Relaxed structures: Ti2CuAl

In Ti2CuAl, every Ti atom was replaced by Hf or W. Each began in the structure of Ti2CuAl, and the atoms and the lattice relaxed within its symmetry.

Ti2CuAl (Pmmm), relaxed in LDA (VASP):
{"group": "Pmmm", "cell": {"a": 2.867, "b": 3.867, "c": 5.143}, "sites": [["Al", "1a", 0, 0, 0], ["Cu", "1c", 0, 0, 0.5], ["Ti", "2t", 0.5, 0.5, 0.2571]]}

Ti2CuAl (Pmmm), relaxed in BEEF-vdW (VASP):
{"group": "Pmmm", "cell": {"a": 2.897, "b": 3.932, "c": 5.385}, "sites": [["Al", "1a", 0, 0, 0], ["Cu", "1c", 0, 0, 0.5], ["Ti", "2t", 0.5, 0.5, 0.2536]]}

Ti2CuAl (Pmmm), relaxed in r2SCAN+SOC (our DFT code):
{"group": "Pmmm", "cell": {"a": 2.907, "b": 3.869, "c": 5.332}, "sites": [["Al", "1a", 0, 0, 0], ["Cu", "1c", 0, 0, 0.5], ["Ti", "2t", 0.5, 0.5, 0.256]]}

Hf2CuAl (Pmmm), unstable to distortion according to a learned potential, relaxed in PBEsol (our DFT code):
{"group": "Pmmm", "cell": {"a": 3.072, "b": 3.889, "c": 5.77}, "sites": [["Al", "1a", 0, 0, 0], ["Cu", "1c", 0, 0, 0.5], ["Hf", "2t", 0.5, 0.5, 0.2556]]}

Hf2CuAl (Pmmm), unstable to distortion according to a learned potential, relaxed in LDA (VASP):
{"group": "Pmmm", "cell": {"a": 3.042, "b": 3.867, "c": 5.689}, "sites": [["Al", "1a", 0, 0, 0], ["Cu", "1c", 0, 0, 0.5], ["Hf", "2t", 0.5, 0.5, 0.2562]]}

Hf2CuAl (Pmmm), unstable to distortion according to a learned potential, relaxed in BEEF-vdW (VASP):
{"group": "Pmmm", "cell": {"a": 3.1, "b": 3.933, "c": 5.898}, "sites": [["Al", "1a", 0, 0, 0], ["Cu", "1c", 0, 0, 0.5], ["Hf", "2t", 0.5, 0.5, 0.2539]]}

Hf2CuAl (Pmmm), unstable to distortion according to a learned potential, relaxed in r2SCAN+SOC (our DFT code):
{"group": "Pmmm", "cell": {"a": 3.104, "b": 3.89, "c": 5.81}, "sites": [["Al", "1a", 0, 0, 0], ["Cu", "1c", 0, 0, 0.5], ["Hf", "2t", 0.5, 0.5, 0.2552]]}

W2CuAl (Pmmm), unstable to distortion according to a learned potential, relaxed in PBEsol (our DFT code):
{"group": "Pmmm", "cell": {"a": 2.651, "b": 4.155, "c": 5.227}, "sites": [["Al", "1a", 0, 0, 0], ["Cu", "1c", 0, 0, 0.5], ["W", "2t", 0.5, 0.5, 0.2484]]}

W2CuAl (Pmmm), unstable to distortion according to a learned potential, relaxed in LDA (VASP):
{"group": "Pmmm", "cell": {"a": 2.63, "b": 4.138, "c": 5.182}, "sites": [["Al", "1a", 0, 0, 0], ["Cu", "1c", 0, 0, 0.5], ["W", "2t", 0.5, 0.5, 0.2485]]}

W2CuAl (Pmmm), unstable to distortion according to a learned potential, relaxed in BEEF-vdW (VASP):
{"group": "Pmmm", "cell": {"a": 2.683, "b": 4.204, "c": 5.296}, "sites": [["Al", "1a", 0, 0, 0], ["Cu", "1c", 0, 0, 0.5], ["W", "2t", 0.5, 0.5, 0.2472]]}

W2CuAl (Pmmm), unstable to distortion according to a learned potential, relaxed in r2SCAN+SOC (our DFT code):
{"group": "Pmmm", "cell": {"a": 2.664, "b": 4.165, "c": 5.249}, "sites": [["Al", "1a", 0, 0, 0], ["Cu", "1c", 0, 0, 0.5], ["W", "2t", 0.5, 0.5, 0.2481]]}

W2CuAl (Pmmm), held on the lattice of Ti2CuAl, relaxed in r2SCAN (our DFT code):
{"group": "Pmmm", "cell": {"a": 2.906, "b": 3.869, "c": 5.335}, "sites": [["Al", "1a", 0, 0, 0], ["Cu", "1c", 0, 0, 0.5], ["W", "2t", 0.5, 0.5, 0.2498]]}

W2CuAl (Pmmm), held on the lattice of Ti2CuAl, relaxed in PBEsol (our DFT code):
{"group": "Pmmm", "cell": {"a": 2.883, "b": 3.873, "c": 5.266}, "sites": [["Al", "1a", 0, 0, 0], ["Cu", "1c", 0, 0, 0.5], ["W", "2t", 0.5, 0.5, 0.2499]]}

W2CuAl (Pmmm), held on the lattice of Ti2CuAl, relaxed in LDA (VASP):
{"group": "Pmmm", "cell": {"a": 2.867, "b": 3.867, "c": 5.143}, "sites": [["Al", "1a", 0, 0, 0], ["Cu", "1c", 0, 0, 0.5], ["W", "2t", 0.5, 0.5, 0.2497]]}

W2CuAl (Pmmm), held on the lattice of Ti2CuAl, relaxed in BEEF-vdW (VASP):
{"group": "Pmmm", "cell": {"a": 2.897, "b": 3.932, "c": 5.385}, "sites": [["Al", "1a", 0, 0, 0], ["Cu", "1c", 0, 0, 0.5], ["W", "2t", 0.5, 0.5, 0.2484]]}

W2CuAl (Pmmm), held on the lattice of Ti2CuAl, relaxed in r2SCAN+SOC (our DFT code):
{"group": "Pmmm", "cell": {"a": 2.907, "b": 3.869, "c": 5.332}, "sites": [["Al", "1a", 0, 0, 0], ["Cu", "1c", 0, 0, 0.5], ["W", "2t", 0.5, 0.5, 0.2501]]}
